Computed properties of BaLa2Co (R-3m)

The starting structure is a calculated one from the Alexandria database (agm003171914).

Method
The geometry is from PBEsol (our DFT code, 420 eV cutoff) under symmetry constraints. Values from the hybrid HSE06 (our DFT code), the machine-learned potential PET-OMat-S and r2SCAN (our DFT code) follow a separate relaxation.

Computing times, on virtual CPUs of a shared AMD EPYC server
Method | k-points | One run
PBEsol (our DFT code) | 11×11×11 | 58 s on 1 CPU
r2SCAN (our DFT code) | 11×11×11 | 54 s on 1 CPU
TM (VASP) | 11×11×11 | not given
HSE06 (our DFT code) | 9×9×9 | 32 s on 12 CPUs
PET-OMat-S | n/a | under 1 s on 1 CPU
PBEsol+DMFT (w2dynamics) | 10×10×10 | not given
One run is the wall time to compute the 4-atom cell from scratch, at fixed geometry with those k-points, plus any analysis of its bands, orbitals and charges, which differs between methods. DMFT's k-points and times are for primitive cells, which can have fewer atoms, and one run covers its bands and all the iterations of its loop.

The properties listed below are for a state with no moment on Co. The Fermi velocity is from interpolated bands, which at times puts it 10 to 20% too low. HSE06 tends to make a metal's bands too wide and its moments too large, so a GGA is often nearer to measurement. The density of states is a broadened average over interpolated bands, and can be 20% or more from the value at the Fermi level itself.

Structure
{"space_group": "R-3m (No. 166, hexagonal axes)", "abc_angstrom": [4.033, 4.033, 29.578], "angles": [90, 90, 120], "sites": [["Co", "3b", 0, 0, 0.5], ["Ba", "3a", 0, 0, 0], ["La", "6c", 0, 0, 0.2152]]}

Properties
Property | PBEsol | HSE06 | PET-OMat-S | r2SCAN
Formation energy (eV/atom) | −0.025 | 0.125 | −0.051 | 0.057
Volume per atom (Å³) | 34.73 | 38.14 | 37.59 | 37.63
Bulk modulus (GPa) | 21 | 21 | 18 | n/a
Density of states at E_F (states/eV per atom) | 0.91 | 0.77 | n/a | 0.87
Shear modulus (GPa) | 9 | 7 | 8 | n/a
Debye temperature from elasticity (K) | 127 | 117 | 120 | n/a
Highest phonon at Γ (cm⁻¹) | 150 | 146 | 147 | 140
Mean Fermi velocity (10⁵ m/s) | 3.1 | 3.6 | n/a | 3.3

It has no band gap in PBEsol. It has none in HSE06 either. Dynamical mean-field theory (PBEsol+DMFT in w2dynamics; U = 7.3 eV and J = 0.88 eV on Co d; no 4f states) describes the paramagnet at 600 K. Such results depend on U and J. The paramagnet is a Fermi liquid. It has a mass enhancement of 1.0 and no large unscreened d moment.

Stability
At 0 K, PBEsol finds no imaginary vibration at the zone centre, though r2SCAN finds almost no stiffness against one strain.